Relaxed structures: Ti2In5

The outermost plane of In on both faces of a (100) film of Ti2In5 was replaced by Zn, Ga or Cd. The film has 14 atoms in its cell. They relaxed, at the in-plane lattice that an earlier step gave it.

A (100) film of Ti2In5, about 10 Å thick, relaxed in PBEsol:
14
Lattice="9.9263 0 0 0 2.9699 0 0 0 22.0809" pbc="T T F"
In 5.517 1.485 6.472
Ti 7.884 0 7.005
In 3.18 1.485 8.067
In 0.125 1.485 8.156
In 6.939 1.485 9.279
Ti 1.789 0 10.209
In 4.345 1.485 10.898
In 9.308 1.485 11.183
Ti 6.752 0 11.872
In 1.976 1.485 12.802
In 5.088 1.485 13.925
In 8.144 1.485 14.014
Ti 2.921 0 15.076
In 0.554 1.485 15.609

A (100) film of Ti2In5, about 10 Å thick, with Zn for the outermost In, spin-polarized, relaxed in PBEsol:
14
Lattice="9.9263 0 0 0 2.9699 0 0 0 22.1374" pbc="T T F"
Zn 5.588 1.485 6.742
Ti 7.818 0 7.05
In 3.248 1.485 8.061
In 0.115 1.485 8.163
In 6.909 1.485 9.339
Ti 1.779 0 10.202
In 4.323 1.485 10.939
In 9.286 1.485 11.198
Ti 6.742 0 11.935
In 1.946 1.485 12.799
In 5.078 1.485 13.974
In 8.211 1.485 14.076
Ti 2.854 0 15.087
Zn 0.625 1.485 15.395

A (100) film of Ti2In5, about 10 Å thick, with Ga for the outermost In, spin-polarized, relaxed in PBEsol:
14
Lattice="9.9263 0 0 0 2.9699 0 0 0 22.1374" pbc="T T F"
Ga 5.59 1.485 6.758
Ti 7.772 0 7.066
In 3.246 1.485 8.07
In 0.093 1.485 8.156
In 6.933 1.485 9.372
Ti 1.796 0 10.175
In 4.348 1.485 10.932
In 9.311 1.485 11.205
Ti 6.759 0 11.962
In 1.97 1.485 12.766
In 5.056 1.485 13.981
In 8.21 1.485 14.067
Ti 2.809 0 15.072
Ga 0.627 1.485 15.379

A (100) film of Ti2In5, about 10 Å thick, with Cd for the outermost In, spin-polarized, relaxed in PBEsol:
14
Lattice="9.9263 0 0 0 2.9699 0 0 0 22.1374" pbc="T T F"
Cd 5.516 1.485 6.471
Ti 7.911 0 7.024
In 3.171 1.485 8.066
In 0.133 1.485 8.202
In 6.934 1.485 9.29
Ti 1.784 0 10.253
In 4.33 1.485 10.916
In 9.294 1.485 11.222
Ti 6.747 0 11.884
In 1.971 1.485 12.847
In 5.096 1.485 13.936
In 8.134 1.485 14.071
Ti 2.948 0 15.113
Cd 0.553 1.485 15.666
